Relaxed structures: Sc2AgGa

One point defect at a time was put into Sc2AgGa: Ag-on-Sc antisite; Ga vacancy; Ag-on-Ga antisite. The perfect cell has 32 atoms. Its lattice was held, and the atoms relaxed.

Sc2AgGa (P4/mmm), relaxed in r2SCAN:
{"group": "P4/mmm", "cell": {"a": 3.34, "c": 6.933}, "sites": [["Ag", "1c", 0.5, 0.5, 0], ["Ga", "1d", 0.5, 0.5, 0.5], ["Sc", "2g", 0, 0, 0.2547]]}

Sc2AgGa (P4/mmm), relaxed in PBEsol:
{"group": "P4/mmm", "cell": {"a": 3.297, "c": 6.914}, "sites": [["Ag", "1c", 0.5, 0.5, 0], ["Ga", "1d", 0.5, 0.5, 0.5], ["Sc", "2g", 0, 0, 0.2547]]}

A neutral Ag-on-Sc antisite in Sc2AgGa (P4/mmm), 32-atom cell, relaxed in r2SCAN:
{"group": "I4mm", "cell": {"a": 9.446, "c": 13.865}, "sites": [["Ag", "2a", 0, 0, 0.8872], ["Ag", "8d", 0, 0.2596, 0.4956], ["Ag", "8d", 0, 0.2637, 0.0017], ["Ga", "8d", 0, 0.235, 0.7527], ["Ga", "8d", 0, 0.2404, 0.2497], ["Sc", "2a", 0, 0, 0.1158], ["Sc", "2a", 0, 0, 0.377], ["Sc", "2a", 0, 0, 0.6233], ["Sc", "4b", 0, 0.5, 0.1297], ["Sc", "4b", 0, 0.5, 0.3628], ["Sc", "8c", 0.2455, 0.2455, 0.874], ["Sc", "8c", 0.2466, 0.2466, 0.6292]]}

A neutral Ag-on-Sc antisite in Sc2AgGa (P4/mmm), 32-atom cell, relaxed in PBEsol:
{"group": "I4mm", "cell": {"a": 9.324, "c": 13.828}, "sites": [["Ag", "2a", 0, 0, 0.8868], ["Ag", "8d", 0, 0.2618, 0.4962], ["Ag", "8d", 0, 0.2653, 0.0013], ["Ga", "8d", 0, 0.233, 0.7525], ["Ga", "8d", 0, 0.2374, 0.2497], ["Sc", "2a", 0, 0, 0.1132], ["Sc", "2a", 0, 0, 0.3796], ["Sc", "2a", 0, 0, 0.622], ["Sc", "4b", 0, 0.5, 0.1318], ["Sc", "4b", 0, 0.5, 0.3617], ["Sc", "8c", 0.2456, 0.2456, 0.874], ["Sc", "8c", 0.2472, 0.2472, 0.6291]]}

A neutral Ga vacancy in Sc2AgGa (P4/mmm), 32-atom cell, relaxed in r2SCAN:
{"group": "I4/mmm", "cell": {"a": 9.446, "c": 13.865}, "sites": [["Ag", "4d", 0, 0.5, 0.25], ["Ag", "4e", 0, 0, 0.252], ["Ag", "8f", 0.25, 0.25, 0.25], ["Ga", "2b", 0, 0, 0.5], ["Ga", "4c", 0, 0.5, 0], ["Ga", "8h", 0.246, 0.246, 0], ["Sc", "16n", 0, 0.2472, 0.1201], ["Sc", "16n", 0, 0.2508, 0.3777]]}

A neutral Ga vacancy in Sc2AgGa (P4/mmm), 32-atom cell, relaxed in PBEsol:
{"group": "I4/mmm", "cell": {"a": 9.324, "c": 13.828}, "sites": [["Ag", "4d", 0, 0.5, 0.25], ["Ag", "4e", 0, 0, 0.2527], ["Ag", "8f", 0.25, 0.25, 0.25], ["Ga", "2b", 0, 0, 0.5], ["Ga", "4c", 0, 0.5, 0], ["Ga", "8h", 0.2479, 0.2479, 0], ["Sc", "16n", 0, 0.2464, 0.1194], ["Sc", "16n", 0, 0.2513, 0.3773]]}

A neutral Ag-on-Ga antisite in Sc2AgGa (P4/mmm), 32-atom cell, relaxed in r2SCAN:
{"group": "I4/mmm", "cell": {"a": 9.446, "c": 13.865}, "sites": [["Ag", "2a", 0, 0, 0], ["Ag", "4d", 0, 0.5, 0.25], ["Ag", "4e", 0, 0, 0.2478], ["Ag", "8f", 0.25, 0.25, 0.25], ["Ga", "2b", 0, 0, 0.5], ["Ga", "4c", 0, 0.5, 0], ["Ga", "8h", 0.2469, 0.2469, 0], ["Sc", "16n", 0, 0.2491, 0.378], ["Sc", "16n", 0, 0.2528, 0.1238]]}

A neutral Ag-on-Ga antisite in Sc2AgGa (P4/mmm), 32-atom cell, relaxed in PBEsol:
{"group": "I4/mmm", "cell": {"a": 9.324, "c": 13.828}, "sites": [["Ag", "2a", 0, 0, 0], ["Ag", "4d", 0, 0.5, 0.25], ["Ag", "4e", 0, 0, 0.2483], ["Ag", "8f", 0.25, 0.25, 0.25], ["Ga", "2b", 0, 0, 0.5], ["Ga", "4c", 0, 0.5, 0], ["Ga", "8h", 0.2472, 0.2472, 0], ["Sc", "16n", 0, 0.2491, 0.378], ["Sc", "16n", 0, 0.2528, 0.1237]]}
